Orthorhombic Sb2AsClI2 from first principles

The starting structure is that of SbSeI (Pnma), with Se replaced by equal parts of As and Cl in one ordered arrangement.

Method
The geometry is from PBE+D3(BJ) (our DFT code, 420 eV cutoff) under symmetry constraints. Single-point runs followed with the hybrid HSE06@PBE (GPAW) and r2SCAN+D3(BJ)-ATM (our DFT code).

Computing times, on virtual CPUs of a shared Intel Xeon (Granite Rapids) server
Method | k-points | One run
PBE+D3(BJ) (our DFT code) | 7×3×3 | 4.3 min on 1 CPU
r2SCAN+D3(BJ)-ATM (our DFT code) | 7×3×3 | 3 min on 2 CPUs
HSE06@PBE (GPAW) | 4×2×2 | not given
One run is the wall time to compute the 12-atom cell from scratch, at fixed geometry with those k-points, plus any analysis of its bands, orbitals and charges, which differs between methods.

A machine-learned potential finds that this structure, once disturbed, distorts and gains at least 27 meV per atom. Spin-orbit coupling is left out of the properties listed below, though the crystal holds I. The formation energy's elemental references include the I2 molecule. In PBE+D3(BJ), the valence edge lies off the points of symmetry and was only roughly located, which at times puts the hole mass 10% or more off.

Structure
The crystal is orthorhombic (Pmc21). Its primitive cell in extended XYZ format, in Å:
12
Lattice="4.0435 0 0 0 10.518 0 0 0 8.7117" pbc="T T T"
Cl 2.022 7.423 7.227
Cl 2.022 3.095 2.871
As 0 8.444 1.513
As 0 2.074 5.869
Sb 0 1.242 3.362
Sb 0 9.276 7.717
Sb 2.022 3.907 5.719
Sb 2.022 6.611 1.363
I 0 4.389 8.301
I 2.022 0.723 0.013
I 0 6.13 3.945
I 2.022 9.795 4.369

Properties
Band gap (eV): PBE+D3(BJ) gives 0.41, HSE06@PBE gives 0.83, r2SCAN+D3(BJ)-ATM gives 0.57
Formation energy (eV/atom): PBE+D3(BJ) gives −0.416
Volume per atom (Å³): PBE+D3(BJ) gives 30.88
Harmonic-mean electron mass (m_e): PBE+D3(BJ) gives 0.452
Harmonic-mean hole mass (m_e): PBE+D3(BJ) gives 0.79

In PBE+D3(BJ) the gap is indirect; the valence edge is mainly As p and Sb p; the conduction edge is mainly Sb p.